Crystal record: AuNi3 (R-3m)

AuNi3 was modelled from AuCu3 (R-3m; itself made from Cu by substitution) by replacing Cu by Ni.

Method
The geometry is from PBEsol (Quantum ESPRESSO, 50 Ry cutoff) under symmetry constraints. Values from the machine-learned potential PET-OMat-S follow a separate relaxation.

Computing times, on virtual CPUs of a shared server
Method | k-points | One run
PBEsol (Quantum ESPRESSO) | 15×15×15 | 3.4 min on 16 CPUs
PET-OMat-S | n/a | under 1 s on 1 CPU
One run is the wall time to compute the 4-atom cell from scratch, at fixed geometry with those k-points, plus any analysis of its bands, orbitals and charges, which differs between methods.

The density of states is a broadened average over interpolated bands, and can be 20% or more from the value at the Fermi level itself. The Fermi velocity is from interpolated bands, which at times puts it 10 to 20% too low. Bulk AuNi3 was computed with parallel spins. At its relaxed geometry under PBEsol, one antiparallel start ends about 45 meV per magnetic atom higher, and no other order was tried.

Structure
The crystal is trigonal (R-3m). Its primitive cell in extended XYZ format, in Å:
4
Lattice="-1.3179 2.2826 0 1.3179 2.2826 0 -1.3179 -0.7609 -8.2249" pbc="T T T"
Ni -1.318 2.283 -6.346
Ni 0 0 0
Ni 0 1.522 -1.879
Au -1.318 0.761 -4.112

Properties
Property | Method and value
Formation energy (eV/atom) | PBEsol gives 0.184, PET-OMat-S gives 0.169
Spin moment per atom (μB) | PBEsol gives 0.45
Volume per atom (Å³) | PBEsol gives 12.37, PET-OMat-S gives 12.85
Bulk modulus (GPa) | PET-OMat-S gives 179
Density of states at E_F (states/eV per atom) | PBEsol gives 1.49
Mean Fermi velocity (10⁵ m/s) | PBEsol gives 2.3

It has no band gap in PBEsol, and the states at the Fermi level are mainly Ni d. The force field EAM disagrees on the bulk modulus, giving 131 GPa.

Stability
At 0 K, PET-OMat-S finds no imaginary vibration in a supercell of 64 atoms. In PBEsol it is unstable against its elements.